Relaxed structures: Sn4GeSSe9

In Sn4GeSSe9, every Sn atom was replaced by Si, Ti or Zr. Each began in the structure of Sn4GeSSe9, and the atoms and the lattice relaxed within its symmetry.

Sn4GeSSe9 (Cm), relaxed in rev-vdW-DF2 (VASP):
{"group": "Cm", "cell": {"a": 23.117, "b": 3.805, "c": 8.973, "beta": 105.93}, "sites": [["Ge", "2a", 0.2994, 0.5, 0.4005], ["S", "2a", 0.1171, 0.5, 0.5145], ["Se", "2a", 0.0124, 0, 0.7042], ["Se", "2a", 0.0878, 0.5, 0.0898], ["Se", "2a", 0.1866, 0, 0.8836], ["Se", "2a", 0.2178, 0, 0.3055], ["Se", "2a", 0.2861, 0.5, 0.6774], ["Se", "2a", 0.3128, 0.5, 0.1222], ["Se", "2a", 0.3803, 0, 0.4943], ["Se", "2a", 0.4128, 0, 0.9143], ["Se", "2a", 0.488, 0.5, 0.2987], ["Sn", "2a", 0.0004, 0, 0.0031], ["Sn", "2a", 0.0997, 0.5, 0.792], ["Sn", "2a", 0.1983, 0, 0.5895], ["Sn", "2a", 0.4006, 0, 0.2102]]}

Si4GeSSe9 (Cm), relaxed in rev-vdW-DF2 (VASP):
{"group": "Cm", "cell": {"a": 21.988, "b": 3.497, "c": 8.613, "beta": 101.05}, "sites": [["Ge", "2a", 0.2011, 0, 0.5996], ["S", "2a", 0.3763, 0, 0.4547], ["Se", "2a", 0.0191, 0, 0.7304], ["Se", "2a", 0.0805, 0.5, 0.0811], ["Se", "2a", 0.1154, 0.5, 0.5274], ["Se", "2a", 0.1804, 0, 0.8852], ["Se", "2a", 0.2208, 0, 0.3157], ["Se", "2a", 0.2877, 0.5, 0.6721], ["Se", "2a", 0.3193, 0.5, 0.1202], ["Se", "2a", 0.4201, 0, 0.9274], ["Se", "2a", 0.479, 0.5, 0.2806], ["Si", "2a", 0.0999, 0.5, 0.8054], ["Si", "2a", 0.3016, 0.5, 0.3934], ["Si", "2a", 0.3991, 0, 0.2021], ["Si", "2a", 0.4999, 0.5, 0.0048]]}

Ti4GeSSe9 (Cm), relaxed in rev-vdW-DF2 (VASP):
{"group": "Cm", "cell": {"a": 22.028, "b": 3.513, "c": 8.622, "beta": 103.79}, "sites": [["Ge", "2a", 0.2995, 0.5, 0.4073], ["S", "2a", 0.1171, 0.5, 0.5317], ["Se", "2a", 0.0148, 0, 0.7082], ["Se", "2a", 0.0856, 0.5, 0.0869], ["Se", "2a", 0.1842, 0, 0.898], ["Se", "2a", 0.2121, 0, 0.3245], ["Se", "2a", 0.2813, 0.5, 0.6943], ["Se", "2a", 0.3175, 0.5, 0.107], ["Se", "2a", 0.3872, 0, 0.4742], ["Se", "2a", 0.416, 0, 0.9006], ["Se", "2a", 0.4879, 0.5, 0.2818], ["Ti", "2a", 0.0006, 0, 0.9947], ["Ti", "2a", 0.1001, 0.5, 0.7973], ["Ti", "2a", 0.1944, 0, 0.6096], ["Ti", "2a", 0.4018, 0, 0.1838]]}

Zr4GeSSe9 (Cm), relaxed in rev-vdW-DF2 (VASP):
{"group": "Cm", "cell": {"a": 22.981, "b": 3.701, "c": 9.01, "beta": 105.81}, "sites": [["Ge", "2a", 0.301, 0.5, 0.4332], ["S", "2a", 0.1158, 0.5, 0.5227], ["Se", "2a", 0.0127, 0, 0.7076], ["Se", "2a", 0.0903, 0.5, 0.0889], ["Se", "2a", 0.1869, 0, 0.8882], ["Se", "2a", 0.2203, 0, 0.3197], ["Se", "2a", 0.2843, 0.5, 0.6955], ["Se", "2a", 0.3131, 0.5, 0.0995], ["Se", "2a", 0.3829, 0, 0.4793], ["Se", "2a", 0.4166, 0, 0.9011], ["Se", "2a", 0.4854, 0.5, 0.2858], ["Zr", "2a", 0.0017, 0, 0.0051], ["Zr", "2a", 0.0992, 0.5, 0.7961], ["Zr", "2a", 0.1943, 0, 0.5965], ["Zr", "2a", 0.3955, 0, 0.1809]]}

Ti4GeSSe9 (Cm), held on the lattice of Sn4GeSSe9, relaxed in r2SCAN+D3(BJ) (VASP):
{"group": "Cm", "cell": {"a": 23.097, "b": 3.767, "c": 9.003, "beta": 104.25}, "sites": [["Ge", "2a", 0.2062, 0, 0.5601], ["S", "2a", 0.3739, 0, 0.4497], ["Se", "2a", 0.0204, 0, 0.7392], ["Se", "2a", 0.0734, 0.5, 0.0949], ["Se", "2a", 0.128, 0.5, 0.5575], ["Se", "2a", 0.1748, 0, 0.9153], ["Se", "2a", 0.2203, 0, 0.3038], ["Se", "2a", 0.283, 0.5, 0.6559], ["Se", "2a", 0.3177, 0.5, 0.1115], ["Se", "2a", 0.4161, 0, 0.9268], ["Se", "2a", 0.4761, 0.5, 0.2776], ["Ti", "2a", 0.1048, 0.5, 0.8406], ["Ti", "2a", 0.3065, 0.5, 0.3771], ["Ti", "2a", 0.4011, 0, 0.1971], ["Ti", "2a", 0.4978, 0.5, 0.9929]]}

Ti4GeSSe9 (Cm), held on the lattice of Sn4GeSSe9, relaxed in rev-vdW-DF2 (VASP):
{"group": "Cm", "cell": {"a": 23.117, "b": 3.807, "c": 8.969, "beta": 105.93}, "sites": [["Ge", "2a", 0.2919, 0.5, 0.4401], ["S", "2a", 0.123, 0.5, 0.5491], ["Se", "2a", 0.0225, 0, 0.7186], ["Se", "2a", 0.0854, 0.5, 0.0762], ["Se", "2a", 0.1827, 0, 0.894], ["Se", "2a", 0.2121, 0, 0.3451], ["Se", "2a", 0.2783, 0.5, 0.7039], ["Se", "2a", 0.3279, 0.5, 0.08], ["Se", "2a", 0.3742, 0, 0.4358], ["Se", "2a", 0.4262, 0, 0.9001], ["Se", "2a", 0.4841, 0.5, 0.2634], ["Ti", "2a", 0.0025, 0, 0.0031], ["Ti", "2a", 0.099, 0.5, 0.8031], ["Ti", "2a", 0.1912, 0, 0.6224], ["Ti", "2a", 0.399, 0, 0.1651]]}
